Crystal record: Ta2TiB6 (R-3m)

Ta2TiB6 was modelled from TiB2 (P6/mmm) by replacing 66.7% of the Ti by Ta in an ordered pattern.

Method
Quantum ESPRESSO relaxed the cell in PBEsol, with GBRV 1.5 ultrasoft PBEsol pseudopotentials, cutoffs of 50 Ry for the orbitals and 400 Ry for the density, and Gaussian smearing of 0.1 eV. A copy was also relaxed with the machine-learned potential PET-OMAD-S.

Computing times, on virtual CPUs of a shared server
Method | k-points | One run
PBEsol (Quantum ESPRESSO) | 8×8×8 | 2 min on 2 CPUs
PET-OMAD-S | n/a | under 1 s on 1 CPU
One run is the wall time to compute the 9-atom cell from scratch, at fixed geometry with those k-points, plus any analysis of its bands, orbitals and charges, which differs between methods.

The thermal expansion is from quasi-harmonic theory to first order, for the perfect crystal. Against 85 measured crystals, PBEsol's mean coefficient was typically 8% off in insulators and 12% in metals, mostly too low, and one time in ten a quarter off or more. The phonons were computed in supercells, with k-meshes of their own and a smearing of 0.3 eV. The learned potential's expansion is only a rough guide: typically 10% off PBEsol's, and at times a third or more. A metal's electrons add a small part, which the learned potential leaves out. The heat capacity is that of harmonic phonons and any free electrons at the static lattice, with the work of expansion. Against 97 measured crystals, PBEsol's heat capacity was typically 1.5% off, and one time in ten 5% or more.

Properties
Property | Method and value
Formation energy (eV/atom) | PBEsol gives −0.885, PET-OMAD-S gives −0.885
Volume per atom (Å³) | PBEsol gives 8.81, PET-OMAD-S gives 8.80
Mean linear thermal expansion coefficient at 300 K (10⁻⁶/K) | PBEsol gives 5.07, PET-OMAD-S gives 6.81
Heat capacity at constant pressure at 300 K (J/(K·mol of atoms)) | PBEsol gives 15.9, PET-OMAD-S gives 16.2

It has no band gap in PBEsol, and the states at the Fermi level are mainly Ta d, Ti d and B p.

Stability
At 0 K, PBEsol finds no imaginary vibration at the zone centre. Its PBEsol energy of mixing from TiB2 and TaB2 in the P6/mmm structure is −33 meV/atom.

Structure
The crystal is trigonal (R-3m). Its primitive cell in JSON:
{"lattice_angstrom": [[1.5343, 2.6574, -3.2424], [1.5343, -2.6574, -3.2424], [-3.0685, 0.0, -3.2424]], "species": ["B", "B", "B", "B", "B", "B", "Ta", "Ta", "Ti"], "fractional": [[0.1667, 0.5015, 0.8318], [0.5015, 0.8318, 0.1667], [0.8318, 0.1667, 0.5015], [0.1667, 0.8318, 0.5015], [0.5015, 0.1667, 0.8318], [0.8318, 0.5015, 0.1667], [0.0, 0.0, 0.0], [0.3333, 0.3333, 0.3333], [0.6667, 0.6667, 0.6667]]}